Relaxed structures: NiF2

In NiF2, every Ni atom was replaced by Pd or Pt. Each began in the structure of NiF2, and the atoms and the lattice relaxed within its symmetry.

PtF2 (P42/mnm), unstable to distortion according to a learned potential, relaxed in PBEsol (GPAW):
{"group": "P4_2/mnm", "cell": {"a": 4.716, "c": 3.728}, "sites": [["F", "4f", 0.1935, 0.8065, 0.5], ["Pt", "2a", 0, 0, 0]]}
